Relaxed structures: Sc3Hf4Zr4

Films of Sc3Hf4Zr4 were cut with (001) or (110) faces. Each has the bulk's composition, and bare surfaces. Indices refer to the conventional cell of the ordered crystal (Immm). The in-plane lattice was held at the bulk's, and all atoms relaxed.

Sc3Hf4Zr4 (Immm), relaxed in PBEsol:
{"group": "Immm", "cell": {"a": 3.152, "b": 4.437, "c": 34.841}, "sites": [["Hf", "4i", 0, 0, 0.0899], ["Hf", "4i", 0, 0, 0.2723], ["Sc", "2a", 0, 0, 0], ["Sc", "4i", 0, 0, 0.3632], ["Zr", "4i", 0, 0, 0.184], ["Zr", "4i", 0, 0, 0.4522]]}

The (001) surface of Sc3Hf4Zr4 (Immm), 17.4 Å film, relaxed in r2SCAN:
11
Lattice="4.5053 0 0 0 3.2016 0 0 0 28.8692" pbc="T T F"
Hf 0 0 6.533
Zr 2.253 1.601 7.911
Sc 0 0 9.599
Hf 2.253 1.601 11.265
Zr 0 0 12.735
Sc 2.253 1.601 14.435
Zr 0 0 16.134
Hf 2.253 1.601 17.604
Sc 0 0 19.27
Zr 2.253 1.601 20.958
Hf 0 0 22.336

The (001) surface of Sc3Hf4Zr4 (Immm), 17.4 Å film, relaxed in PBEsol:
11
Lattice="4.4379 0 0 0 3.1514 0 0 0 28.8692" pbc="T T F"
Hf 0 0 6.66
Zr 2.219 1.576 8.045
Sc 0 0 9.688
Hf 2.219 1.576 11.306
Zr 0 0 12.786
Sc 2.219 1.576 14.435
Zr 0 0 16.083
Hf 2.219 1.576 17.563
Sc 0 0 19.181
Zr 2.219 1.576 20.824
Hf 0 0 22.21

The (110) surface of Sc3Hf4Zr4 (Immm), 7.7 Å film, relaxed in r2SCAN:
33
Lattice="5.5271 0 0 -2.7635 17.7097 0 0 0 18.1398" pbc="T T F"
Sc 1.815 0 6.299
Sc 4.595 4.826 6.331
Sc 1.831 12.884 6.331
Zr 4.597 1.66 6.647
Zr 1.873 6.503 6.619
Hf -0.874 8.092 6.627
Hf 1.889 9.617 6.627
Zr -0.89 11.207 6.619
Zr 1.834 16.049 6.647
Hf 1.868 3.197 6.662
Hf -0.895 14.513 6.662
Sc 3.709 0 9.07
Zr 0.945 1.657 9.07
Hf 3.709 3.229 9.07
Sc 0.945 4.854 9.07
Zr 3.709 6.507 9.07
Hf 0.945 8.07 9.07
Hf 3.709 9.64 9.07
Zr 0.945 11.202 9.07
Sc -1.818 12.856 9.07
Hf 0.945 14.481 9.07
Zr -1.818 16.053 9.07
Zr 2.82 1.66 11.493
Hf 0.022 3.197 11.478
Zr 0.017 6.503 11.521
Hf 2.765 8.092 11.513
Hf 0.001 9.617 11.513
Zr 2.78 11.207 11.521
Hf 2.786 14.513 11.478
Zr 0.056 16.049 11.493
Sc 0.075 0 11.841
Sc 2.823 4.826 11.808
Sc 0.059 12.884 11.808

The (110) surface of Sc3Hf4Zr4 (Immm), 7.7 Å film, relaxed in PBEsol:
33
Lattice="5.443 0 0 -2.7215 17.4196 0 0 0 18.1398" pbc="T T F"
Sc 1.791 0 6.315
Sc 4.519 4.741 6.391
Sc 1.798 12.678 6.391
Zr 1.827 6.387 6.649
Zr -0.895 11.033 6.649
Zr 4.525 1.62 6.686
Hf 1.827 3.136 6.7
Hf -0.885 7.934 6.669
Hf 1.837 9.486 6.669
Hf -0.895 14.284 6.7
Zr 1.804 15.8 6.686
Sc 3.652 0 9.07
Zr 0.931 1.604 9.07
Hf 3.652 3.184 9.07
Sc 0.931 4.785 9.07
Zr 3.652 6.354 9.07
Hf 0.931 7.92 9.07
Hf 3.652 9.5 9.07
Zr 0.931 11.065 9.07
Sc -1.791 12.634 9.07
Hf 0.931 14.236 9.07
Zr -1.791 15.815 9.07
Hf 0.034 3.136 11.439
Hf 2.756 14.284 11.439
Zr 2.779 1.62 11.453
Zr 0.035 6.387 11.491
Hf 2.746 7.934 11.47
Hf 0.025 9.486 11.47
Zr 2.756 11.033 11.491
Zr 0.058 15.8 11.453
Sc 2.785 4.741 11.749
Sc 0.063 12.678 11.749
Sc 0.07 0 11.825
